Relaxed structures: CaB2SiO6

Biaxial strain was applied to CaB2SiO6 in the (11-20) plane. Positive strain is tensile. Indices refer to the conventional cell of the ordered crystal (R-3). The atoms and the rest of the lattice relaxed, so that the only stress is the imposed one.

CaB2SiO6 (R-3), -1% biaxial strain in the (11-20) plane, relaxed in r2SCAN:
{"group": "P-1", "cell": {"a": 4.586, "b": 4.59, "c": 5.698, "alpha": 113.71, "beta": 90.12, "gamma": 119.24}, "sites": [["B", "2i", 0.2299, 0.4628, 0.6939], ["Ca", "1a", 0, 0, 0], ["O", "2i", 0.09, 0.5906, 0.2934], ["O", "2i", 0.295, 0.2068, 0.7052], ["O", "2i", 0.4954, 0.7925, 0.7072], ["Si", "1f", 0.5, 0, 0.5]]}

CaB2SiO6 (R-3), -1% biaxial strain in the (11-20) plane, relaxed in PBEsol:
{"group": "P-1", "cell": {"a": 4.587, "b": 4.591, "c": 5.688, "alpha": 113.77, "beta": 90.13, "gamma": 119.23}, "sites": [["B", "2i", 0.2298, 0.4626, 0.6933], ["Ca", "1a", 0, 0, 0], ["O", "2i", 0.0899, 0.5876, 0.2927], ["O", "2i", 0.2928, 0.2049, 0.706], ["O", "2i", 0.4982, 0.7932, 0.708], ["Si", "1f", 0.5, 0, 0.5]]}

CaB2SiO6 (R-3), +1% biaxial strain in the (11-20) plane, relaxed in r2SCAN:
{"group": "P-1", "cell": {"a": 4.593, "b": 4.643, "c": 5.786, "alpha": 90.56, "beta": 112.94, "gamma": 119.59}, "sites": [["B", "2i", 0.4592, 0.2288, 0.6906], ["Ca", "1a", 0, 0, 0], ["O", "2i", 0.2044, 0.2953, 0.7026], ["O", "2i", 0.2104, 0.5055, 0.2969], ["O", "2i", 0.4074, 0.9122, 0.7047], ["Si", "1g", 0, 0.5, 0.5]]}

CaB2SiO6 (R-3), +1% biaxial strain in the (11-20) plane, relaxed in PBEsol:
{"group": "P-1", "cell": {"a": 4.594, "b": 4.644, "c": 5.775, "alpha": 90.56, "beta": 113.0, "gamma": 119.59}, "sites": [["B", "2i", 0.4589, 0.2285, 0.6902], ["Ca", "1a", 0, 0, 0], ["O", "2i", 0.2023, 0.2929, 0.7033], ["O", "2i", 0.2099, 0.5028, 0.296], ["O", "2i", 0.4105, 0.9122, 0.7054], ["Si", "1g", 0, 0.5, 0.5]]}

CaB2SiO6 (R-3), +2% biaxial strain in the (11-20) plane, relaxed in r2SCAN:
{"group": "P-1", "cell": {"a": 4.571, "b": 4.671, "c": 5.815, "alpha": 91.1, "beta": 112.27, "gamma": 119.2}, "sites": [["B", "2i", 0.4569, 0.2271, 0.689], ["Ca", "1a", 0, 0, 0], ["O", "2i", 0.201, 0.2946, 0.7003], ["O", "2i", 0.2139, 0.5078, 0.2987], ["O", "2i", 0.4062, 0.9127, 0.7046], ["Si", "1g", 0, 0.5, 0.5]]}

CaB2SiO6 (R-3), +2% biaxial strain in the (11-20) plane, relaxed in PBEsol:
{"group": "P-1", "cell": {"a": 4.571, "b": 4.672, "c": 5.804, "alpha": 91.1, "beta": 112.34, "gamma": 119.19}, "sites": [["B", "2i", 0.4567, 0.2267, 0.6886], ["Ca", "1a", 0, 0, 0], ["O", "2i", 0.1989, 0.2921, 0.701], ["O", "2i", 0.2132, 0.5051, 0.2977], ["O", "2i", 0.4093, 0.9127, 0.7053], ["Si", "1g", 0, 0.5, 0.5]]}

CaB2SiO6 (R-3), +2% biaxial strain in the (11-20) plane, other dimensions held, relaxed in r2SCAN:
{"group": "P-1", "cell": {"a": 4.616, "b": 4.686, "c": 5.856, "alpha": 66.66, "beta": 66.79, "gamma": 60.49}, "sites": [["B", "2i", 0.231, 0.2282, 0.3111], ["Ca", "1a", 0, 0, 0], ["O", "2i", 0.0898, 0.7028, 0.7014], ["O", "2i", 0.298, 0.4912, 0.2988], ["O", "2i", 0.4932, 0.9129, 0.2968], ["Si", "1h", 0.5, 0.5, 0.5]]}

CaB2SiO6 (R-3), +2% biaxial strain in the (11-20) plane, other dimensions held, relaxed in PBEsol:
{"group": "P-1", "cell": {"a": 4.617, "b": 4.687, "c": 5.844, "alpha": 66.61, "beta": 66.73, "gamma": 60.49}, "sites": [["B", "2i", 0.2311, 0.228, 0.3115], ["Ca", "1a", 0, 0, 0], ["O", "2i", 0.0895, 0.7053, 0.7021], ["O", "2i", 0.2958, 0.494, 0.2979], ["O", "2i", 0.4961, 0.913, 0.2961], ["Si", "1h", 0.5, 0.5, 0.5]]}
